Relaxed structures: CaPdO3

One point defect at a time was put into CaPdO3: O vacancy; Pd vacancy; Ca interstitial. The perfect cell has 30 atoms. Its lattice was held, and the atoms relaxed.

A neutral O vacancy in CaPdO3 (P6322), 30-atom cell, relaxed in r2SCAN (VASP):
29
Lattice="2.7183 4.7082 -5.322 2.7183 -4.7082 -5.322 -5.4365 0 -5.322" pbc="T T T"
Pd 0.012 -0.012 -14.658
Pd 0.005 0.007 -11.987
O -0.777 -1.286 -10.657
O -0.756 1.317 -10.651
O 1.51 -0.003 -10.636
Ca -0.049 -3.062 -9.416
Pd -0.018 0.017 -9.308
Ca -2.722 1.573 -9.333
Ca 2.735 1.562 -9.323
O -1.933 -3.408 -7.995
O 0.724 -1.309 -7.975
O -1.535 0.011 -7.983
O 3.931 -0.007 -7.996
O 0.734 1.326 -7.977
O -1.925 3.405 -7.976
Ca 2.706 -1.565 -6.667
Ca -2.71 -1.562 -6.631
Pd -0.024 0.005 -6.633
Ca -0.028 3.064 -6.521
O 1.963 -3.416 -5.354
O 1.539 0.034 -5.407
O -0.759 -1.312 -5.293
O -0.781 1.313 -5.275
O 1.968 3.378 -5.347
O -3.852 -0.031 -5.232
Pd 0.013 0.001 -3.934
O 0.776 -1.329 -2.679
O 0.767 1.313 -2.649
Pd 0.009 -0.024 -1.387

A neutral O vacancy in CaPdO3 (P6322), 30-atom cell, relaxed in PBEsol (VASP):
29
Lattice="2.6959 4.6694 -5.3167 2.6959 -4.6694 -5.3167 -5.3918 0 -5.3167" pbc="T T T"
Pd 0.011 -0.013 -14.642
Pd 0.005 0.006 -11.975
O -0.771 -1.279 -10.646
O 1.498 -0.004 -10.624
O -0.751 1.306 -10.641
Ca -0.049 -3.038 -9.409
Pd -0.018 0.015 -9.298
Ca -2.701 1.558 -9.325
Ca 2.713 1.552 -9.314
O -1.918 -3.38 -7.988
O 0.716 -1.299 -7.964
O -1.525 0.012 -7.974
O 3.898 -0.007 -7.989
O 0.729 1.315 -7.969
O -1.908 3.376 -7.97
Ca 2.682 -1.553 -6.66
Ca -2.688 -1.549 -6.623
Pd -0.025 0.007 -6.626
Ca -0.027 3.038 -6.513
O 1.945 -3.389 -5.352
O 1.531 0.035 -5.405
O -0.755 -1.298 -5.283
O -0.772 1.306 -5.267
O 1.953 3.349 -5.345
O -3.821 -0.03 -5.23
Pd 0.013 0.004 -3.929
O 0.772 -1.319 -2.678
O 0.764 1.304 -2.644
Pd 0.012 -0.025 -1.385

A neutral Pd vacancy in CaPdO3 (P6322), 30-atom cell, spin-polarized, relaxed in r2SCAN (VASP):
{"group": "R32", "cell": {"a": 9.416, "c": 15.966}, "sites": [["Ca", "9d", 0, 0.6767, 0], ["Ca", "9e", 0, 0.3166, 0.5], ["O", "18f", 0.0831, 0.1836, 0.7443], ["O", "18f", 0.0894, 0.8934, 0.4107], ["O", "18f", 0.0899, 0.1827, 0.086], ["Pd", "3a", 0, 0, 0], ["Pd", "6c", 0, 0, 0.1721], ["Pd", "6c", 0, 0, 0.3438]]}

A neutral Pd vacancy in CaPdO3 (P6322), 30-atom cell, spin-polarized, relaxed in PBEsol (VASP) (doubtful):
{"group": "R32", "cell": {"a": 9.339, "c": 15.95}, "sites": [["Ca", "9d", 0, 0.6739, 0], ["Ca", "9e", 0, 0.3083, 0.5], ["O", "18f", 0.0798, 0.1824, 0.7438], ["O", "18f", 0.0843, 0.8895, 0.4123], ["O", "18f", 0.091, 0.9089, 0.0863], ["Pd", "3a", 0, 0, 0], ["Pd", "6c", 0, 0, 0.1726], ["Pd", "6c", 0, 0, 0.346]]}

A neutral Ca interstitial in CaPdO3 (P6322), 30-atom cell, spin-polarized, relaxed in r2SCAN (VASP):
{"group": "R32", "cell": {"a": 9.416, "c": 15.966}, "sites": [["Ca", "3a", 0, 0, 0], ["Ca", "3b", 0, 0, 0.5], ["Ca", "6c", 0, 0, 0.3124], ["Ca", "9e", 0, 0.3497, 0.5], ["O", "18f", 0.083, 0.8453, 0.9151], ["O", "18f", 0.0868, 0.5657, 0.9138], ["O", "18f", 0.0993, 0.871, 0.5797], ["Pd", "9d", 0, 0.6622, 0], ["Pd", "9e", 0, 0.6759, 0.5]]}

A neutral Ca interstitial in CaPdO3 (P6322), 30-atom cell, spin-polarized, relaxed in PBEsol (VASP):
{"group": "R32", "cell": {"a": 9.339, "c": 15.95}, "sites": [["Ca", "3a", 0, 0, 0], ["Ca", "3b", 0, 0, 0.5], ["Ca", "6c", 0, 0, 0.1876], ["Ca", "9d", 0, 0.3501, 0], ["O", "18f", 0.0832, 0.8452, 0.4154], ["O", "18f", 0.0867, 0.5654, 0.4139], ["O", "18f", 0.0997, 0.8711, 0.0799], ["Pd", "9d", 0, 0.676, 0], ["Pd", "9e", 0, 0.6619, 0.5]]}
